Cr4Ga4Al13 (F-43m)

The starting structure is that of Cr4Al13Si4 (F-43m), with Si replaced by Ga.

Method
VASP relaxed the atoms and the lattice in PBE, with PBE PAW potentials (Al, Cr_pv, Ga_d), a 520 eV cutoff, Gaussian smearing of 0.1 eV and 4×4×4 k-points along the computed cell's own vectors. The spins are collinear and spin–orbit coupling is left out, so no moment has an orbital part. An atom's moment is the part within a sphere round it, so the atoms' moments needn't add up to the cell's. In a test, a search of spin orders like the one below ended with antiparallel spins for three in four known antiferromagnets, and with parallel ones for seven in eight ferromagnets.

Computing times, on virtual CPUs of a shared server
Method | k-points | Work | Runs | Total CPU time
PBE (VASP) | 4×4×4 | 1 cell of 21 atoms, relaxed | 4 | 82 min
A total includes any relaxation, mostly from another method's geometry, and further runs for band edges, spin states, other properties or references, whose cells and meshes can differ.

The PBE formation energy is against the pure elements, each relaxed by the same method, and has no fitted corrections. In a test on known compounds, such values lay typically 0.05 eV per atom from measured enthalpies, and over 0.18 in one case of ten. It doesn't show whether the crystal is stable against other compounds.

Structure
The crystal is cubic (F-43m). Its 21-atom cell in fractional coordinates:
a, b, c = 7.838, 7.838, 7.838 Å; α, β, γ = 60°, 60°, 60°
Al 0 0 0
Al 0.3123 0.6877 0.3123
Al 0.6877 0.3123 0.3123
Al 0.3123 0.6877 0.6877
Al 0.6877 0.3123 0.6877
Al 0.3123 0.3123 0.6877
Al 0.6877 0.6877 0.3123
Al 0.5541 0.9459 0.5541
Al 0.9459 0.5541 0.5541
Al 0.5541 0.9459 0.9459
Al 0.9459 0.5541 0.9459
Al 0.5541 0.5541 0.9459
Al 0.9459 0.9459 0.5541
Cr 0.3433 0.3433 0.3433
Cr 0.9701 0.3433 0.3433
Cr 0.3433 0.9701 0.3433
Cr 0.3433 0.3433 0.9701
Ga 0.1243 0.1243 0.1243
Ga 0.627 0.1243 0.1243
Ga 0.1243 0.627 0.1243
Ga 0.1243 0.1243 0.627

Spin moments in μB, in the same order of atoms:
PBE: 0.01 −0.01 −0.01 −0.01 −0.01 −0.01 −0.01 0.00 0.00 0.00 0.00 0.00 0.00 0.25 0.25 0.25 0.25 0.01 0.01 0.01 0.01

Results
Property | Method and value
Net spin moment of the 21-atom cell | PBE gives 0.91 μB
Formation energy | PBE gives −0.057 eV/atom
Volume | PBE gives 16.21 Å³ per atom

In PBE the state given has parallel spins, and no gap or one of under 0.1 eV. Its spins started with sizes of 3 μB on Cr. The crystal was first relaxed from a start with parallel spins, and two other patterns of signs were then tried at that geometry. The first state is the one given. The nearest other had no atom with a moment of 0.1 μB or more, with a net moment of 0.00 μB for this cell, and lay 5 meV per atom of Cr above it. So small a difference leaves the true order open. The relaxation kept the symmetry of the atoms and their starting spins. Any distortions of under 0.02 Å were then averaged out.